Relaxed structures: WS2

A uniaxial stress strained WS2 along [11-20]. Positive strain is tensile. The atoms and the rest of the lattice relaxed, so that the only stress is the imposed one.

WS2 (P63/mmc), +1% uniaxial strain along [11-20], relaxed in PBE+D3(BJ):
{"group": "Cmcm", "cell": {"a": 3.186, "b": 5.452, "c": 12.125}, "sites": [["S", "8f", 0, 0.3323, 0.1205], ["W", "4c", 0, 0.3336, 0.75]]}

WS2 (P63/mmc), +2% uniaxial strain along [11-20], relaxed in PBE+D3(BJ):
{"group": "Cmcm", "cell": {"a": 3.217, "b": 5.44, "c": 12.109}, "sites": [["S", "8f", 0, 0.3313, 0.1207], ["W", "4c", 0, 0.3338, 0.75]]}

WS2 (P63/mmc), +3% uniaxial strain along [11-20], relaxed in PBE+D3(BJ):
{"group": "Cmcm", "cell": {"a": 3.249, "b": 5.427, "c": 12.093}, "sites": [["S", "8f", 0, 0.3295, 0.1209], ["W", "4c", 0, 0.3349, 0.75]]}

WS2 (P63/mmc), +3% uniaxial strain along [11-20], other dimensions held, relaxed in PBE+D3(BJ):
{"group": "Cmcm", "cell": {"a": 3.249, "b": 5.463, "c": 12.141}, "sites": [["S", "8f", 0, 0.3302, 0.1216], ["W", "4c", 0, 0.3346, 0.75]]}
